Computed properties of HfZrCN (P4mm)

HfZrCN was derived from TiZrCN (P4mm; itself made from TiN by substitution) by replacing Ti by Hf.

r2SCAN: meta-GGA DFT (VASP), gave the structure
PBEsol: plane-wave DFT (GPAW), relaxed for itself
PET-OMat-S: machine-learned potential, relaxed for itself
OFR2: meta-GGA DFT (VASP), relaxed for itself

Computing times, on virtual CPUs of a shared AMD EPYC server
Method | k-points | One run
r2SCAN (VASP) | 12×12×5 | not given
PBEsol (GPAW) | 12×12×5 | 2.4 min on 8 CPUs
SCAN (VASP) | 12×12×5 | not given
OFR2 (VASP) | 12×12×5 | not given
HSE12s (VASP) | 10×10×4 | not given
HSE06 (VASP) | 10×10×4 | not given
PET-OMat-S | n/a | under 1 s on 1 CPU
One run is the wall time to compute the 8-atom cell from scratch, at fixed geometry with those k-points, plus any analysis of its bands, orbitals and charges, which differs between methods. HSE06 (VASP) takes its exact exchange from every second k-point along each axis.

The formation energy's elemental references include diamond-cubic C. Optical values are for the mean permittivity over polarisations, from direct transitions, broadened by 0.1 eV or more, and lack excitons, local fields and phonons. They have a k-mesh of their own (20×20×8), which can leave them a few per cent off. Free electrons have Gaussian fillings of 0.2 eV here, and an assumed damping of 0.1 eV. In tests on known metals, the reflectance of orange or red light was typically 5 points off, but up to 30 in coloured ones such as copper and gold. In tests on known crystals, the index and extinction at 193 nm were typically 0.1 off, and at times 0.6. OFR2 is an orbital-free form of r2SCAN, made for metals, which takes the density's Laplacian in place of the kinetic energy density.

The crystal is tetragonal, P4mm (No. 99), with a = 3.258 Å, c = 9.261 Å. Its sites are C 1a (0, 0, 0.743), 1b (1/2, 1/2, 0.001); N 1b (1/2, 1/2, 0.499), 1a (0, 0, 0.258); Hf 1b (1/2, 1/2, 0.752), 1a (0, 0, 0.505); Zr 1a (0, 0, 0.997), 1b (1/2, 1/2, 0.245).

At 0 K, PET-OMat-S finds no imaginary vibration in a supercell of 32 atoms.

Property | r2SCAN | PBEsol | PET-OMat-S | OFR2
Formation energy (eV/atom) | −1.607 | −1.489 | −1.432 | n/a
Volume per atom (Å³) | 12.29 | 12.06 | 12.38 | 12.16
Reflectance at 589 nm (%) | 42.8 | 29.0 | n/a | 34.6
Refractive index at 589 nm | 1.45 | 1.70 | n/a | 1.64
Extinction coefficient at 193 nm | 1.75 | 1.75 | n/a | 1.86
Bulk modulus (GPa) | n/a | n/a | 234 | n/a

It has no band gap in r2SCAN, and the states at the Fermi level are mainly Zr d and Hf d. It has none in HSE12s or HSE06 either. In VASP, PBEsol gives a reflectance at 589 nm of 34.1% (while in GPAW it gives 29.0%).